Relaxed structures: LaOs2Si2

In LaOs2Si2, every Os atom was replaced by Co or Pt. Each began in the structure of LaOs2Si2, and the atoms and the lattice relaxed within its symmetry.

LaOs2Si2 (I4/mmm), relaxed in BEEF-vdW (VASP):
{"group": "I4/mmm", "cell": {"a": 4.247, "c": 10.001}, "sites": [["La", "2a", 0, 0, 0], ["Os", "4d", 0, 0.5, 0.25], ["Si", "4e", 0, 0, 0.3651]]}

LaOs2Si2 (I4/mmm), relaxed in WC (GPAW):
{"group": "I4/mmm", "cell": {"a": 4.196, "c": 9.991}, "sites": [["La", "2a", 0, 0, 0], ["Os", "4d", 0, 0.5, 0.25], ["Si", "4e", 0, 0, 0.3661]]}

LaOs2Si2 (I4/mmm), relaxed in r2SCAN+rVV10 (our DFT code):
{"group": "I4/mmm", "cell": {"a": 4.223, "c": 9.967}, "sites": [["La", "2a", 0, 0, 0], ["Os", "4d", 0, 0.5, 0.25], ["Si", "4e", 0, 0, 0.3624]]}

LaOs2Si2 (I4/mmm), relaxed in HSE06 (our DFT code):
{"group": "I4/mmm", "cell": {"a": 4.225, "c": 9.95}, "sites": [["La", "2a", 0, 0, 0], ["Os", "4d", 0, 0.5, 0.25], ["Si", "4e", 0, 0, 0.3605]]}

LaOs2Si2 (I4/mmm), relaxed in HISS (our DFT code):
{"group": "I4/mmm", "cell": {"a": 4.218, "c": 9.926}, "sites": [["La", "2a", 0, 0, 0], ["Os", "4d", 0, 0.5, 0.25], ["Si", "4e", 0, 0, 0.359]]}

LaCo2Si2 (I4/mmm), relaxed in r2SCAN (our DFT code):
{"group": "I4/mmm", "cell": {"a": 3.938, "c": 10.34}, "sites": [["Co", "4d", 0, 0.5, 0.25], ["La", "2a", 0, 0, 0], ["Si", "4e", 0, 0, 0.3591]]}

LaCo2Si2 (I4/mmm), relaxed in BEEF-vdW (VASP):
{"group": "I4/mmm", "cell": {"a": 3.994, "c": 10.121}, "sites": [["Co", "4d", 0, 0.5, 0.25], ["La", "2a", 0, 0, 0], ["Si", "4e", 0, 0, 0.3639]]}

LaCo2Si2 (I4/mmm), relaxed in WC (GPAW):
{"group": "I4/mmm", "cell": {"a": 3.946, "c": 10.097}, "sites": [["Co", "4d", 0, 0.5, 0.25], ["La", "2a", 0, 0, 0], ["Si", "4e", 0, 0, 0.3627]]}

LaCo2Si2 (I4/mmm), relaxed in r2SCAN+rVV10 (our DFT code):
{"group": "I4/mmm", "cell": {"a": 3.932, "c": 10.267}, "sites": [["Co", "4d", 0, 0.5, 0.25], ["La", "2a", 0, 0, 0], ["Si", "4e", 0, 0, 0.36]]}

LaCo2Si2 (I4/mmm), relaxed in HSE06 (our DFT code):
{"group": "I4/mmm", "cell": {"a": 3.931, "c": 10.19}, "sites": [["Co", "4d", 0, 0.5, 0.25], ["La", "2a", 0, 0, 0], ["Si", "4e", 0, 0, 0.3591]]}

LaCo2Si2 (I4/mmm), relaxed in HISS (our DFT code):
{"group": "I4/mmm", "cell": {"a": 3.934, "c": 10.097}, "sites": [["Co", "4d", 0, 0.5, 0.25], ["La", "2a", 0, 0, 0], ["Si", "4e", 0, 0, 0.3574]]}

LaPt2Si2 (I4/mmm), relaxed in r2SCAN (our DFT code):
{"group": "I4/mmm", "cell": {"a": 4.293, "c": 9.958}, "sites": [["La", "2a", 0, 0, 0], ["Pt", "4d", 0, 0.5, 0.25], ["Si", "4e", 0, 0, 0.3758]]}

LaPt2Si2 (I4/mmm), relaxed in BEEF-vdW (VASP):
{"group": "I4/mmm", "cell": {"a": 4.32, "c": 9.988}, "sites": [["La", "2a", 0, 0, 0], ["Pt", "4d", 0, 0.5, 0.25], ["Si", "4e", 0, 0, 0.3783]]}

LaPt2Si2 (I4/mmm), relaxed in WC (GPAW):
{"group": "I4/mmm", "cell": {"a": 4.258, "c": 9.974}, "sites": [["La", "2a", 0, 0, 0], ["Pt", "4d", 0, 0.5, 0.25], ["Si", "4e", 0, 0, 0.3778]]}

LaPt2Si2 (I4/mmm), relaxed in r2SCAN+rVV10 (our DFT code):
{"group": "I4/mmm", "cell": {"a": 4.274, "c": 9.943}, "sites": [["La", "2a", 0, 0, 0], ["Pt", "4d", 0, 0.5, 0.25], ["Si", "4e", 0, 0, 0.3764]]}

LaPt2Si2 (I4/mmm), relaxed in HSE06 (our DFT code):
{"group": "I4/mmm", "cell": {"a": 4.278, "c": 9.947}, "sites": [["La", "2a", 0, 0, 0], ["Pt", "4d", 0, 0.5, 0.25], ["Si", "4e", 0, 0, 0.3759]]}

LaPt2Si2 (I4/mmm), relaxed in HISS (our DFT code):
{"group": "I4/mmm", "cell": {"a": 4.268, "c": 9.928}, "sites": [["La", "2a", 0, 0, 0], ["Pt", "4d", 0, 0.5, 0.25], ["Si", "4e", 0, 0, 0.3757]]}

LaCo2Si2 (I4/mmm), held on the lattice of LaOs2Si2, spin-polarized, relaxed in r2SCAN (our DFT code):
{"group": "I4/mmm", "cell": {"a": 4.234, "c": 10.018}, "sites": [["Co", "4d", 0, 0.5, 0.25], ["La", "2a", 0, 0, 0], ["Si", "4e", 0, 0, 0.3485]]}

LaCo2Si2 (I4/mmm), held on the lattice of LaOs2Si2, spin-polarized, relaxed in PBEsol (our DFT code):
{"group": "I4/mmm", "cell": {"a": 4.19, "c": 9.954}, "sites": [["Co", "4d", 0, 0.5, 0.25], ["La", "2a", 0, 0, 0], ["Si", "4e", 0, 0, 0.3542]]}

LaCo2Si2 (I4/mmm), held on the lattice of LaOs2Si2, spin-polarized, relaxed in BEEF-vdW (VASP):
{"group": "I4/mmm", "cell": {"a": 4.247, "c": 10.0}, "sites": [["Co", "4d", 0, 0.5, 0.25], ["La", "2a", 0, 0, 0], ["Si", "4e", 0, 0, 0.3555]]}

LaCo2Si2 (I4/mmm), held on the lattice of LaOs2Si2, spin-polarized, relaxed in WC (GPAW):
{"group": "I4/mmm", "cell": {"a": 4.196, "c": 9.991}, "sites": [["Co", "4d", 0, 0.5, 0.25], ["La", "2a", 0, 0, 0], ["Si", "4e", 0, 0, 0.3544]]}

LaCo2Si2 (I4/mmm), held on the lattice of LaOs2Si2, spin-polarized, relaxed in r2SCAN+rVV10 (our DFT code):
{"group": "I4/mmm", "cell": {"a": 4.223, "c": 9.966}, "sites": [["Co", "4d", 0, 0.5, 0.25], ["La", "2a", 0, 0, 0], ["Si", "4e", 0, 0, 0.3498]]}

LaCo2Si2 (I4/mmm), held on the lattice of LaOs2Si2, spin-polarized, relaxed in HSE06 (our DFT code) (doubtful):
{"group": "I4/mmm", "cell": {"a": 4.225, "c": 9.949}, "sites": [["Co", "4d", 0, 0.5, 0.25], ["La", "2a", 0, 0, 0], ["Si", "4e", 0, 0, 0.3688]]}

LaCo2Si2 (I4/mmm), held on the lattice of LaOs2Si2, spin-polarized, relaxed in HISS (our DFT code) (doubtful):
{"group": "I4/mmm", "cell": {"a": 4.219, "c": 9.925}, "sites": [["Co", "4d", 0, 0.5, 0.25], ["La", "2a", 0, 0, 0], ["Si", "4e", 0, 0, 0.3748]]}
